Relaxed structures: Sn2TiO4

In Sn2TiO4, one Sn atom in 8 was replaced by Fe or As. All runs used one cell of 28 atoms, in which the atoms and the lattice relaxed.

Fe substituting for Sn in Sn2TiO4 (P42/mbc), 1 in 8, spin-polarized, relaxed in r2SCAN:
28
Lattice="0 0 5.9562 8.5402 -0.068 0 -0.0717 8.4661 0" pbc="T T T"
O 3.396 0.873 0
Fe 1.826 1.91 0
Sn 5.472 2.802 0
O 7.58 3.224 0
O 0.812 5.171 0
Sn 2.969 5.53 0
Sn 7.244 7.113 0
O 5.085 7.4 0
O 5.629 1.334 1.487
Ti 8.444 4.171 1.485
O 7.128 5.627 1.488
O 2.845 6.974 1.502
Ti 4.203 8.389 1.5
O 1.219 2.737 1.551
O 3.248 0.754 2.978
Sn 7.125 1.196 2.978
Sn 2.739 2.944 2.978
O 7.4 3.38 2.978
O 0.956 5.022 2.978
Sn 5.648 5.418 2.978
Sn 1.363 7.196 2.978
O 5.227 7.576 2.978
O 1.219 2.737 4.405
O 5.629 1.334 4.469
Ti 8.444 4.171 4.472
O 7.128 5.627 4.468
O 2.845 6.974 4.454
Ti 4.203 8.389 4.456

Fe substituting for Sn in Sn2TiO4 (P42/mbc), 1 in 8, spin-polarized, relaxed in PBEsol:
28
Lattice="0 0 5.9417 8.421 -0.0631 0 -0.0658 8.4797 0" pbc="T T T"
O 3.33 0.869 0
Fe 1.845 1.965 0
Sn 5.349 2.812 0
O 7.459 3.252 0
O 0.815 5.173 0
Sn 2.975 5.536 0
Sn 7.174 7.141 0
O 5.018 7.407 0
O 5.546 1.339 1.482
O 1.195 2.722 1.541
Ti 8.321 4.187 1.479
O 7.04 5.649 1.49
O 2.811 6.982 1.502
Ti 4.145 8.401 1.5
O 3.176 0.74 2.971
Sn 7.052 1.207 2.971
Sn 2.729 2.943 2.971
O 7.272 3.408 2.971
O 0.978 4.998 2.971
Sn 5.544 5.437 2.971
Sn 1.314 7.192 2.971
O 5.185 7.607 2.971
O 1.195 2.722 4.401
O 2.811 6.982 4.439
Ti 4.145 8.401 4.442
O 5.546 1.339 4.46
Ti 8.321 4.187 4.463
O 7.04 5.649 4.452

As substituting for Sn in Sn2TiO4 (P42/mbc), 1 in 8, spin-polarized, relaxed in r2SCAN:
28
Lattice="0 0 5.8738 8.6729 0.0336 0 0.0373 8.3449 0" pbc="T T T"
O 3.334 1.152 0
As 1.552 1.509 0
Sn 5.671 2.927 0
O 7.83 3.182 0
O 0.89 5.153 0
Sn 3.052 5.487 0
Sn 7.366 7.121 0
O 5.233 7.333 0
O 1.496 2.691 1.359
O 5.671 1.438 1.467
Ti 8.66 4.216 1.457
O 7.328 5.595 1.475
O 2.944 6.973 1.459
Ti 4.342 8.358 1.484
O 3.238 0.85 2.937
Sn 7.162 1.196 2.937
Sn 2.951 2.952 2.937
O 7.697 3.321 2.937
O 1.097 4.904 2.937
Sn 5.811 5.411 2.937
Sn 1.472 7.12 2.937
O 5.412 7.518 2.937
O 5.671 1.438 4.407
Ti 8.66 4.216 4.417
O 7.328 5.595 4.399
O 2.944 6.973 4.415
Ti 4.342 8.358 4.39
O 1.496 2.691 4.514

As substituting for Sn in Sn2TiO4 (P42/mbc), 1 in 8, spin-polarized, relaxed in PBEsol:
28
Lattice="0 0 5.8653 8.2712 0.0371 0 0.0379 8.6261 0" pbc="T T T"
O 3.16 1.147 0
As 1.397 1.636 0
Sn 5.313 2.947 0
O 7.452 3.31 0
O 0.88 5.3 0
Sn 3.025 5.765 0
Sn 7.125 7.281 0
O 4.999 7.612 0
O 1.459 2.828 1.362
O 5.435 1.452 1.467
Ti 8.265 4.356 1.46
O 6.956 5.752 1.469
O 2.773 7.244 1.464
Ti 4.135 8.643 1.491
O 3.03 0.85 2.933
Sn 6.941 1.305 2.933
Sn 2.94 2.98 2.933
O 7.29 3.472 2.933
O 1.107 5.037 2.933
Sn 5.43 5.673 2.933
Sn 1.279 7.265 2.933
O 5.217 7.817 2.933
O 5.435 1.452 4.398
Ti 8.265 4.356 4.405
O 6.956 5.752 4.396
O 2.773 7.244 4.402
Ti 4.135 8.643 4.374
O 1.459 2.828 4.503
